Relaxed structures: HfSeTe

Biaxial strain was applied to a sheet of HfSeTe in its plane. Positive strain is tensile. Only the atoms relaxed in the strained cells.

A sheet of HfSeTe, +1.2% biaxial strain in its plane, relaxed in PBE (GPAW):
6
Lattice="3.8997 0 0 0 6.7743 0 0 0 16.7076" pbc="T T F"
Te 0 4.514 6.525
Se 1.95 1.142 6.863
Hf 0 0 8.354
Hf 1.95 3.387 8.354
Se 1.95 5.632 9.844
Te 0 2.26 10.182

A sheet of HfSeTe, +2.4% biaxial strain in its plane, relaxed in PBE (GPAW):
6
Lattice="3.9459 0 0 0 6.8546 0 0 0 16.7076" pbc="T T F"
Te 0 4.564 6.551
Se 1.973 1.153 6.885
Hf 0 0 8.354
Hf 1.973 3.427 8.354
Se 1.973 5.702 9.822
Te 0 2.291 10.156

A sheet of HfSeTe, +3.6% biaxial strain in its plane, relaxed in PBE (GPAW):
6
Lattice="3.9922 0 0 0 6.9349 0 0 0 16.7076" pbc="T T F"
Te 0 4.616 6.571
Se 1.996 1.167 6.908
Hf 0 0 8.354
Hf 1.996 3.467 8.354
Se 1.996 5.767 9.8
Te 0 2.319 10.137
